Relaxed structures: Sc2In3AlN6

The amount of O in Sc2In3AlN6 was varied, by putting it in place of one N atom (next to 3 In and 1 Sc) in cells of 36 and 12 atoms. In each cell the atoms and the lattice relaxed.

O substituting for N (next to 3 In and 1 Sc) in Sc2In3AlN6 (P31m), 5.56% O, relaxed in r2SCAN (VASP):
{"group": "R3", "cell": {"a": 10.435, "c": 16.453}, "sites": [["Al", "9b", 0.0001, 0.3334, 0.9997], ["In", "9b", 0.2146, 0.4379, 0.8345], ["In", "9b", 0.2162, 0.4404, 0.499], ["In", "9b", 0.2166, 0.4416, 0.1678], ["N", "3a", 0, 0, 0.4598], ["N", "3a", 0, 0, 0.7926], ["N", "9b", 0.0006, 0.6685, 0.1247], ["N", "9b", 0.0008, 0.3323, 0.1146], ["N", "9b", 0.2051, 0.4357, 0.3007], ["N", "9b", 0.2053, 0.4368, 0.6326], ["N", "9b", 0.2059, 0.4374, 0.9664], ["O", "3a", 0, 0, 0.12], ["Sc", "3a", 0, 0, 0.3339], ["Sc", "3a", 0, 0, 0.6658], ["Sc", "3a", 0, 0, 0.9935], ["Sc", "9b", 0, 0.6664, 0.3316]]}

O substituting for N (next to 3 In and 1 Sc) in Sc2In3AlN6 (P31m), 5.56% O, relaxed in PBEsol (VASP):
{"group": "R3", "cell": {"a": 10.398, "c": 16.395}, "sites": [["Al", "9b", 0.0001, 0.3334, 0.6661], ["In", "9b", 0.2149, 0.4378, 0.5013], ["In", "9b", 0.2167, 0.4407, 0.1658], ["In", "9b", 0.2171, 0.4419, 0.8346], ["N", "3a", 0, 0, 0.1259], ["N", "3a", 0, 0, 0.4587], ["N", "9b", 0.0007, 0.6685, 0.7908], ["N", "9b", 0.0009, 0.3351, 0.4484], ["N", "9b", 0.2065, 0.4364, 0.9675], ["N", "9b", 0.2066, 0.4375, 0.2995], ["N", "9b", 0.2072, 0.4381, 0.6332], ["O", "3a", 0, 0, 0.7864], ["Sc", "3a", 0, 0, 0.0004], ["Sc", "3a", 0, 0, 0.3323], ["Sc", "3a", 0, 0, 0.6605], ["Sc", "9b", 0, 0.6664, 0.9981]]}

O substituting for N (next to 3 In and 1 Sc) in Sc2In3AlN6 (P31m), 16.7% O, relaxed in r2SCAN (VASP):
12
Lattice="0 0 5.5686 5.994 0 0 2.997 5.191 0" pbc="T T T"
Sc 2.997 1.73 0.159
N 6.897 1.603 0.541
N 3.934 3.607 0.541
N 7.151 5.171 0.541
In 4.046 0.002 2.742
In 0.975 1.686 2.742
In 3.969 3.503 2.742
N 5.994 3.461 3.453
N 0 0 3.637
O 2.997 1.73 3.673
Al 0 0 5.541
Sc 5.994 3.461 5.541

O substituting for N (next to 3 In and 1 Sc) in Sc2In3AlN6 (P31m), 16.7% O, relaxed in PBEsol (VASP):
12
Lattice="0 0 5.5453 5.9744 0 0 2.9872 5.174 0" pbc="T T T"
Sc 2.987 1.725 0.157
N 6.882 1.608 0.538
N 3.926 3.584 0.538
N 7.115 5.156 0.538
In 6.946 1.684 2.728
In 3.96 3.491 2.728
In 7.018 5.173 2.728
N 5.974 3.449 3.449
N 0 0 3.615
O 2.987 1.725 3.659
Al 0 0 5.522
Sc 5.974 3.449 5.521
